Relaxed structures: CeCuSb2

Films of CeCuSb2 with (100) faces were cut to different thicknesses. Each has the bulk's composition, and bare surfaces. Indices refer to the conventional cell of the ordered crystal (P4/nmm). The in-plane lattice was held at the bulk's, and all atoms relaxed.

CeCuSb2 (P4/nmm), spin-polarized, relaxed in PBEsol (VASP):
{"group": "P4/nmm", "origin": 2, "cell": {"a": 4.331, "c": 9.617}, "sites": [["Ce", "2c", 0.25, 0.25, 0.753], ["Cu", "2a", 0.25, 0.75, 0], ["Sb", "2b", 0.25, 0.75, 0.5], ["Sb", "2c", 0.25, 0.25, 0.1587]]}

The (100) surface of CeCuSb2 (P4/nmm), 4.3 Å film, spin-polarized, relaxed in PBEsol (VASP):
8
Lattice="4.3313 0 0 0 9.6164 0 0 0 15.1657" pbc="T T F"
Sb 0 9.541 5.908
Ce 2.166 2.055 6.676
Sb 2.166 5.403 6.767
Cu 2.166 8.415 6.803
Cu 0 1.202 8.363
Sb 0 4.214 8.399
Ce 0 7.561 8.489
Sb 2.166 0.075 9.257

The (100) surface of CeCuSb2 (P4/nmm), 8.7 Å film, spin-polarized, relaxed in PBEsol (VASP):
16
Lattice="4.3313 0 0 0 9.6164 0 0 0 19.497" pbc="T T F"
Sb 0 1.107 6.376
Sb 2.166 4.961 6.451
Ce 0 7.368 6.676
Cu 2.166 9.528 6.942
Ce 2.166 2.448 8.454
Sb 0 4.871 8.614
Cu 0 9.557 8.783
Sb 2.166 7.859 8.879
Sb 0 1.757 10.618
Cu 2.166 0.059 10.714
Sb 2.166 4.745 10.883
Ce 0 7.168 11.043
Cu 0 0.089 12.555
Ce 2.166 2.248 12.821
Sb 0 4.655 13.046
Sb 2.166 8.509 13.121
